Monoclinic AlGaNb2O8 from first principles

AlGaNb2O8 was built from AlVO4 (C2/m) by replacing 50% of the Al by Ga in an ordered pattern, then replacing V by Nb.

Method
Structure relaxed by r2SCAN in our DFT code. Also run on that structure: the hybrid HSE06 (VASP). Relaxed separately: PBEsol (our DFT code).

Computing times, on virtual CPUs of a shared AMD EPYC server
Method | k-points | One run
r2SCAN (our DFT code) | 7×7×4 | 1.7 min on 1 CPU
PBEsol (our DFT code) | 7×7×4 | 55 s on 1 CPU
r2SCAN+D3(BJ) (our DFT code) | 7×7×4 | 63 s on 1 CPU
HSE06 (VASP) | 4×4×2 | not given
DD-r2SCANH+SOC (our DFT code) | 4×4×2 | 5.2 min on 4 CPUs
One run is the wall time to compute the 12-atom cell from scratch, at fixed geometry with those k-points, plus any analysis of its bands, orbitals and charges, which differs between methods. One run of DD-r2SCANH+SOC (our DFT code) leaves out the run for its permittivity.

Structure
Monoclinic, Cm (No. 8), with a = 12.304 Å, b = 3.785 Å, c = 6.552 Å, β = 107.8°
O 2a (0.0541, 0, 0.366), 2a (0.9429, 0, 0.640), 2a (0.1382, 0, 0.018), 2a (0.8589, 0, 0.975), 2a (0.2636, 0, 0.649), 2a (0.7416, 0, 0.363), 2a (0.3622, 0, 0.295), 2a (0.6425, 0, 0.700)
Ga 2a (0.1992, 0, 0.320)
Al 2a (0.7992, 0, 0.681)
Nb 2a (0.1030, 0, 0.731), 2a (0.8946, 0, 0.262)

Nb has 6 O at 1.79 to 2.36 Å; Al has 6 O at 1.84 to 1.99 Å; Ga has 6 O at 1.89 to 2.06 Å.

Properties
Band gap (eV): r2SCAN gives 3.96, HSE06 gives 5.04, PBEsol gives 3.51
Formation energy (eV/atom): r2SCAN gives −2.825, PBEsol gives −2.645
Volume per atom (Å³): r2SCAN gives 12.11, PBEsol gives 12.11
Mean static permittivity: r2SCAN gives 13.7, PBEsol gives 14.3
Bulk modulus (GPa): PBEsol gives 183
Long-wavelength refractive index: r2SCAN gives 2.01, PBEsol gives 2.09

In r2SCAN the gap is indirect; the valence edge is mainly O p; the conduction edge is mainly Nb d.

Stability
At 0 K, r2SCAN finds no imaginary vibration at the zone centre.